PdAgNiIn (P3m1)

PdAgNiIn was modelled from PdAgCuIn (P3m1; itself made from Ag3In by substitution) by replacing Cu by Ni.

Structure relaxed by PBE in the program Quantum ESPRESSO. Relaxed separately: the machine-learned potential PET-OMat-S and optB86b-vdW (VASP).

Computing times, on virtual CPUs of a shared server
Method | k-points | One run
PBE (Quantum ESPRESSO) | 13×13×4 | 1.7 min on 4 CPUs
optB86b-vdW (VASP) | 13×13×4 | not given
PET-OMat-S | n/a | under 1 s on 1 CPU
One run is the wall time to compute the 4-atom cell from scratch, at fixed geometry with those k-points, plus any analysis of its bands, orbitals and charges, which differs between methods.

A machine-learned potential finds that this structure, once disturbed, distorts and gains at least 176 meV per atom. The density of states is a broadened average over interpolated bands, and can be 20% or more from the value at the Fermi level itself. The properties listed below are for a state with no moment on Ni. The Fermi velocity is from interpolated bands, which at times puts it 10 to 20% too low.

The crystal is trigonal (P3m1). Its primitive cell in fractional coordinates:
a, b, c = 3.014, 3.014, 8.467 Å; α, β, γ = 90°, 90°, 120°
Ni 0.3333 0.6667 0.2449
Pd 0.3333 0.6667 0.7567
Ag 0 0 0.4875
In 0 0 0.0109

Property | PBE | PET-OMat-S | optB86b-vdW
Formation energy (eV/atom) | 0.036 | 0.029 | 0.036
Volume per atom (Å³) | 16.66 | 16.71 | 16.16
Bulk modulus (GPa) | n/a | 103 | n/a
Density of states at E_F (states/eV per atom) | 0.62 | n/a | 0.60
Mean Fermi velocity (10⁵ m/s) | 4.7 | n/a | 4.7

It has no band gap in PBE.

At 0 K, PET-OMat-S finds it unstable, with imaginary vibration in a supercell of 64 atoms (down to 65i cm⁻¹). In PBE it is unstable against its elements.